Relaxed structures: Ba4Ta2O9

In Ba4Ta2O9, one Ta atom in 4 was replaced by Ag, Cd or In. All runs used one cell of 30 atoms, in which the atoms and the lattice relaxed.

Ba4Ta2O9 (P63/m), relaxed in BEEF-vdW (VASP):
{"group": "P6_3/m", "cell": {"a": 6.179, "c": 16.58}, "sites": [["Ba", "2a", 0, 0, 0.25], ["Ba", "2b", 0, 0, 0], ["Ba", "4f", "1/3", "2/3", 0.1335], ["O", "6h", 0.0471, 0.579, 0.75], ["O", "12i", 0.1053, 0.3597, 0.607], ["Ta", "4f", "1/3", "2/3", 0.6588]]}

Ba4Ta2O9 (P63/m), relaxed in HISS (our DFT code):
{"group": "P6_3/m", "cell": {"a": 6.075, "c": 16.48}, "sites": [["Ba", "2a", 0, 0, 0.25], ["Ba", "2b", 0, 0, 0], ["Ba", "4f", "1/3", "2/3", 0.1342], ["O", "6h", 0.0486, 0.5752, 0.75], ["O", "12i", 0.1079, 0.3578, 0.6086], ["Ta", "4f", "1/3", "2/3", 0.6597]]}

Ag substituting for Ta in Ba4Ta2O9 (P63/m), 1 in 4, relaxed in r2SCAN (our DFT code):
30
Lattice="6.0582 0 0 -3.0291 5.2466 0 0 0 16.5368" pbc="T T T"
Ba 0 0 0.017
O 4.246 0.58 1.813
O 1.408 1.28 1.813
O 3.433 3.387 1.813
Ba 0 3.498 2.27
Ta 3.029 1.749 2.662
Ba 0 0 4.177
O 2.75 0.232 4.16
O 4.483 2.266 4.16
O 1.855 2.749 4.16
Ta 3.029 1.749 5.643
Ba 0 3.498 6.179
O 4.257 0.591 6.496
O 1.412 1.265 6.496
O 3.418 3.391 6.496
Ba 0 0 8.293
O -0.263 1.856 9.996
O 1.553 4.09 9.996
O -1.29 4.547 9.996
Ba 3.029 1.749 10.322
Ag 0 3.498 11.039
Ba 0 0 12.25
O 1.231 2.518 12.387
O -1.464 2.921 12.387
O 0.233 5.054 12.387
Ta 0 3.498 13.895
Ba 3.029 1.749 14.287
O -0.409 1.866 14.731
O 1.617 3.959 14.731
O -1.208 4.668 14.731

Ag substituting for Ta in Ba4Ta2O9 (P63/m), 1 in 4, relaxed in PBEsol (our DFT code):
30
Lattice="6.0096 0 0 -3.0048 5.2045 0 0 0 16.4532" pbc="T T T"
Ba 0 0 0.016
O 4.212 0.55 1.806
O 1.375 1.282 1.806
O 3.427 3.373 1.806
Ba 0 3.47 2.277
Ta 3.005 1.735 2.65
O 2.712 0.22 4.143
O 4.463 2.238 4.143
O 1.84 2.746 4.143
Ba 0 0 4.158
Ta 3.005 1.735 5.62
Ba 0 3.47 6.12
O 4.223 0.56 6.468
O 1.379 1.267 6.468
O 3.413 3.377 6.468
Ba 0 0 8.258
O -0.279 1.827 9.949
O 1.562 4.049 9.949
O -1.283 4.532 9.949
Ba 3.005 1.735 10.276
Ag 0 3.47 10.983
Ba 0 0 12.164
O 1.221 2.481 12.32
O -1.467 2.907 12.32
O 0.246 5.021 12.32
Ta 0 3.47 13.832
Ba 3.005 1.735 14.17
O -0.439 1.844 14.664
O 1.628 3.902 14.664
O -1.188 4.663 14.664

Ag substituting for Ta in Ba4Ta2O9 (P63/m), 1 in 4, relaxed in BEEF-vdW (VASP):
30
Lattice="6.1556 0 0 -3.0778 5.3309 0 0 0 16.6204" pbc="T T T"
Ba 0 0 0.014
O 4.275 0.565 1.788
O 1.43 1.346 1.788
O 3.528 3.42 1.788
Ba 0 3.554 2.261
Ta 3.078 1.777 2.648
Ba 0 0 4.181
O 2.748 0.245 4.165
O 4.569 2.257 4.165
O 1.916 2.829 4.165
Ta 3.078 1.777 5.665
Ba 0 3.554 6.178
O 4.286 0.575 6.53
O 1.433 1.332 6.53
O 3.515 3.424 6.53
Ba 0 0 8.306
O -0.348 1.868 10.041
O 1.634 4.095 10.041
O -1.285 4.698 10.041
Ba 3.078 1.777 10.39
Ag 0 3.554 11.091
Ba 0 0 12.282
O 1.216 2.508 12.482
O -1.513 3.024 12.482
O 0.298 5.13 12.482
Ta 0 3.554 14.005
Ba 3.078 1.777 14.38
O -0.468 1.927 14.859
O 1.643 3.962 14.859
O -1.175 4.773 14.859

Ag substituting for Ta in Ba4Ta2O9 (P63/m), 1 in 4, relaxed in r2SCAN+D3(BJ) (our DFT code):
30
Lattice="6.041 0 0 -3.0205 5.2316 0 0 0 16.4353" pbc="T T T"
Ba 0 0 0.016
O 4.237 0.577 1.796
O 1.402 1.274 1.796
O 3.423 3.381 1.796
Ba 0 3.488 2.247
Ta 3.02 1.744 2.645
O 2.744 0.227 4.139
O 4.473 2.263 4.139
O 1.845 2.742 4.139
Ba 0 0 4.156
Ta 3.02 1.744 5.615
Ba 0 3.488 6.175
O 4.248 0.588 6.468
O 1.406 1.259 6.468
O 3.408 3.385 6.468
Ba 0 0 8.246
O -0.259 1.854 9.919
O 1.544 4.08 9.919
O -1.285 4.529 9.919
Ba 3.02 1.744 10.236
Ag 0 3.488 10.964
Ba 0 0 12.179
O 1.234 2.51 12.306
O -1.464 2.908 12.306
O 0.23 5.046 12.306
Ta 0 3.488 13.808
Ba 3.02 1.744 14.213
O -0.405 1.857 14.643
O 1.615 3.953 14.643
O -1.21 4.654 14.643

Ag substituting for Ta in Ba4Ta2O9 (P63/m), 1 in 4, relaxed in HISS (our DFT code):
30
Lattice="6.0335 0 0 -3.0167 5.2251 0 0 0 16.4722" pbc="T T T"
Ba 0 0 0.011
O 4.218 0.572 1.809
O 1.403 1.286 1.809
O 3.429 3.367 1.809
Ba 0 3.483 2.268
Ta 3.017 1.742 2.655
O 2.73 0.243 4.148
O 4.458 2.243 4.148
O 1.862 2.739 4.148
Ba 0 0 4.162
Ta 3.017 1.742 5.626
Ba 0 3.483 6.145
O 4.228 0.583 6.477
O 1.408 1.272 6.477
O 3.414 3.37 6.477
Ba 0 0 8.269
O -0.28 1.881 9.966
O 1.528 4.042 9.966
O -1.248 4.527 9.966
Ba 3.017 1.742 10.31
Ag 0 3.483 10.993
Ba 0 0 12.226
O 1.201 2.5 12.322
O -1.452 2.935 12.322
O 0.251 5.015 12.322
Ta 0 3.483 13.823
Ba 3.017 1.742 14.217
O -0.412 1.863 14.659
O 1.609 3.937 14.659
O -1.197 4.65 14.659

Cd substituting for Ta in Ba4Ta2O9 (P63/m), 1 in 4, spin-polarized, relaxed in r2SCAN (our DFT code):
30
Lattice="6.0849 0 0 -3.0424 5.2697 0 0 0 16.859" pbc="T T T"
Ba 0 0 0.02
O 4.251 0.576 1.808
O 1.416 1.301 1.808
O 3.461 3.393 1.808
Ba 0 3.513 2.22
Ta 3.042 1.757 2.658
Ba 0 0 4.161
O 2.749 0.24 4.15
O 4.503 2.261 4.15
O 1.876 2.769 4.15
Ta 3.042 1.757 5.648
Ba 0 3.513 6.068
O 4.26 0.577 6.486
O 1.412 1.292 6.486
O 3.455 3.401 6.486
Ba 0 0 8.307
O -0.424 1.696 10.229
O 1.786 4.055 10.229
O -1.362 4.789 10.229
Ba 3.042 1.757 10.773
Cd 0 3.513 11.244
Ba 0 0 12.625
O 1.236 2.468 12.808
O -1.523 2.965 12.808
O 0.287 5.106 12.808
Ta 0 3.513 14.232
Ba 3.042 1.757 14.744
O -0.409 1.886 15.104
O 1.614 3.972 15.104
O -1.204 4.681 15.104

Cd substituting for Ta in Ba4Ta2O9 (P63/m), 1 in 4, spin-polarized, relaxed in PBEsol (our DFT code):
30
Lattice="6.0477 0 0 -3.0239 5.2375 0 0 0 16.6667" pbc="T T T"
Ba 0 0 0.001
O 4.223 0.546 1.792
O 1.385 1.307 1.792
O 3.463 3.384 1.792
Ba 0 3.492 2.213
Ta 3.024 1.746 2.63
Ba 0 0 4.123
O 2.712 0.232 4.12
O 4.491 2.232 4.12
O 1.869 2.773 4.12
Ta 3.024 1.746 5.609
Ba 0 3.492 6.006
O 4.228 0.545 6.442
O 1.382 1.304 6.442
O 3.462 3.388 6.442
Ba 0 0 8.248
O -0.473 1.666 10.119
O 1.818 3.995 10.119
O -1.345 4.814 10.119
Ba 3.024 1.746 10.651
Cd 0 3.492 11.082
Ba 0 0 12.433
O 1.222 2.431 12.638
O -1.53 2.963 12.638
O 0.307 5.08 12.638
Ta 0 3.492 14.052
Ba 3.024 1.746 14.503
O -0.439 1.871 14.928
O 1.623 3.922 14.928
O -1.184 4.682 14.928

Cd substituting for Ta in Ba4Ta2O9 (P63/m), 1 in 4, spin-polarized, relaxed in BEEF-vdW (VASP):
30
Lattice="6.1952 0 0 -3.0976 5.3652 0 0 0 16.9043" pbc="T T T"
Ba 0 0 0.012
O 4.285 0.563 1.777
O 1.443 1.373 1.777
O 3.565 3.429 1.777
Ba 0 3.577 2.186
Ta 3.098 1.788 2.636
O 2.747 0.258 4.146
O 4.598 2.25 4.146
O 1.947 2.857 4.146
Ba 0 0 4.155
Ta 3.098 1.788 5.666
Ba 0 3.577 6.055
O 4.289 0.558 6.511
O 1.437 1.372 6.511
O 3.568 3.435 6.511
Ba 0 0 8.314
O -0.519 1.691 10.25
O 1.892 4.07 10.25
O -1.373 4.969 10.25
Ba 3.098 1.788 10.827
Cd 0 3.577 11.23
Ba 0 0 12.597
O 1.217 2.462 12.885
O -1.574 3.08 12.885
O 0.357 5.188 12.885
Ta 0 3.577 14.306
Ba 3.098 1.788 14.8
O -0.466 1.957 15.207
O 1.636 3.983 15.207
O -1.17 4.79 15.207

Cd substituting for Ta in Ba4Ta2O9 (P63/m), 1 in 4, spin-polarized, relaxed in r2SCAN+D3(BJ) (our DFT code):
30
Lattice="6.0668 0 0 -3.0334 5.254 0 0 0 16.7654" pbc="T T T"
Ba 0 0 0.017
O 4.242 0.573 1.792
O 1.409 1.294 1.792
O 3.449 3.387 1.792
Ba 0 3.503 2.193
Ta 3.033 1.751 2.641
Ba 0 0 4.139
O 2.744 0.234 4.129
O 4.492 2.259 4.129
O 1.864 2.76 4.129
Ta 3.033 1.751 5.622
Ba 0 3.503 6.053
O 4.252 0.575 6.459
O 1.406 1.284 6.459
O 3.442 3.395 6.459
Ba 0 0 8.265
O -0.42 1.691 10.167
O 1.778 4.045 10.167
O -1.359 4.772 10.167
Ba 3.033 1.751 10.7
Cd 0 3.503 11.178
Ba 0 0 12.556
O 1.24 2.462 12.733
O -1.521 2.949 12.733
O 0.281 5.097 12.733
Ta 0 3.503 14.152
Ba 3.033 1.751 14.677
O -0.406 1.877 15.023
O 1.611 3.964 15.023
O -1.205 4.667 15.023

In substituting for Ta in Ba4Ta2O9 (P63/m), 1 in 4, spin-polarized, relaxed in r2SCAN (our DFT code):
30
Lattice="6.0642 0 0 -3.0321 5.2518 0 0 0 16.9855" pbc="T T T"
Ba 0 0 0.037
O 4.248 0.579 1.845
O 1.41 1.283 1.845
O 3.438 3.389 1.845
Ba 0 3.501 2.264
Ta 3.032 1.751 2.694
Ba 0 0 4.196
O 2.751 0.233 4.19
O 4.487 2.266 4.19
O 1.858 2.752 4.19
Ta 3.032 1.751 5.685
Ba 0 3.501 6.121
O 4.26 0.584 6.526
O 1.408 1.27 6.526
O 3.428 3.397 6.526
Ba 0 0 8.351
O -0.35 1.78 10.239
O 1.666 4.058 10.239
O -1.315 4.665 10.239
Ba 3.032 1.751 10.883
In 0 3.501 11.389
Ba 0 0 12.947
O 1.234 2.48 12.879
O -1.501 2.943 12.879
O 0.267 5.08 12.879
Ta 0 3.501 14.329
Ba 3.032 1.751 14.791
O -0.366 1.854 15.189
O 1.609 4.008 15.189
O -1.244 4.641 15.189

In substituting for Ta in Ba4Ta2O9 (P63/m), 1 in 4, spin-polarized, relaxed in PBEsol (our DFT code):
30
Lattice="6.0374 0 0 -3.0187 5.2286 0 0 0 16.744" pbc="T T T"
Ba 0 0 0.012
O 4.219 0.547 1.804
O 1.383 1.301 1.804
O 3.454 3.381 1.804
Ba 0 3.486 2.233
Ta 3.019 1.743 2.645
Ba 0 0 4.143
O 2.71 0.229 4.134
O 4.484 2.232 4.134
O 1.862 2.767 4.134
Ta 3.019 1.743 5.625
Ba 0 3.486 6.022
O 4.222 0.545 6.46
O 1.38 1.299 6.46
O 3.454 3.384 6.46
Ba 0 0 8.279
O -0.427 1.689 10.177
O 1.77 4.015 10.177
O -1.343 4.754 10.177
Ba 3.019 1.743 10.701
In 0 3.486 11.144
Ba 0 0 12.577
O 1.215 2.449 12.687
O -1.505 2.952 12.687
O 0.29 5.056 12.687
Ta 0 3.486 14.12
Ba 3.019 1.743 14.548
O -0.426 1.854 14.984
O 1.626 3.933 14.984
O -1.2 4.67 14.984

In substituting for Ta in Ba4Ta2O9 (P63/m), 1 in 4, spin-polarized, relaxed in BEEF-vdW (VASP):
30
Lattice="6.1717 0 0 -3.0858 5.3448 0 0 0 16.9823" pbc="T T T"
Ba 0 0 0.03
O 4.277 0.563 1.799
O 1.435 1.359 1.799
O 3.545 3.422 1.799
Ba 0 3.563 2.234
Ta 3.086 1.782 2.662
Ba 0 0 4.194
O 2.747 0.25 4.172
O 4.581 2.254 4.172
O 1.929 2.841 4.172
Ta 3.086 1.782 5.693
Ba 0 3.563 6.102
O 4.284 0.562 6.54
O 1.43 1.354 6.54
O 3.543 3.429 6.54
Ba 0 0 8.363
O -0.462 1.768 10.268
O 1.785 4.061 10.268
O -1.324 4.861 10.268
Ba 3.086 1.782 10.872
In 0 3.563 11.324
Ba 0 0 12.856
O 1.212 2.481 12.902
O -1.543 3.055 12.902
O 0.332 5.154 12.902
Ta 0 3.563 14.354
Ba 3.086 1.782 14.821
O -0.433 1.92 15.233
O 1.64 4.01 15.233
O -1.207 4.76 15.233

In substituting for Ta in Ba4Ta2O9 (P63/m), 1 in 4, spin-polarized, relaxed in r2SCAN+D3(BJ) (our DFT code):
30
Lattice="6.0463 0 0 -3.0232 5.2363 0 0 0 16.8754" pbc="T T T"
Ba 0 0 0.033
O 4.239 0.577 1.826
O 1.403 1.277 1.826
O 3.427 3.383 1.826
Ba 0 3.491 2.234
Ta 3.023 1.745 2.673
Ba 0 0 4.172
O 2.746 0.228 4.165
O 4.476 2.264 4.165
O 1.848 2.745 4.165
Ta 3.023 1.745 5.655
Ba 0 3.491 6.102
O 4.252 0.582 6.495
O 1.401 1.263 6.495
O 3.417 3.391 6.495
Ba 0 0 8.307
O -0.347 1.768 10.176
O 1.665 4.052 10.176
O -1.319 4.653 10.176
Ba 3.023 1.745 10.79
In 0 3.491 11.305
Ba 0 0 12.832
O 1.236 2.474 12.79
O -1.499 2.929 12.79
O 0.263 5.07 12.79
Ta 0 3.491 14.238
Ba 3.023 1.745 14.708
O -0.368 1.847 15.096
O 1.608 3.994 15.096
O -1.24 4.631 15.096

In substituting for Ta in Ba4Ta2O9 (P63/m), 1 in 4, spin-polarized, relaxed in HISS (our DFT code):
30
Lattice="6.0484 0 0 -3.0242 5.238 0 0 0 17.0331" pbc="T T T"
Ba 0 0 0.053
O 4.224 0.572 1.853
O 1.407 1.294 1.853
O 3.441 3.372 1.853
Ba 0 3.492 2.277
Ta 3.024 1.746 2.699
Ba 0 0 4.193
O 2.733 0.246 4.188
O 4.469 2.244 4.188
O 1.871 2.748 4.188
Ta 3.024 1.746 5.68
Ba 0 3.492 6.102
O 4.237 0.576 6.515
O 1.405 1.281 6.515
O 3.431 3.381 6.515
Ba 0 0 8.324
O -0.398 1.83 10.217
O 1.638 3.978 10.217
O -1.24 4.668 10.217
Ba 3.024 1.746 10.997
In 0 3.492 11.456
O 1.212 2.456 12.938
O -1.503 2.96 12.938
O 0.291 5.06 12.938
Ba 0 0 13.129
Ta 0 3.492 14.367
Ba 3.024 1.746 14.851
O -0.365 1.857 15.241
O 1.599 3.994 15.241
O -1.234 4.626 15.241
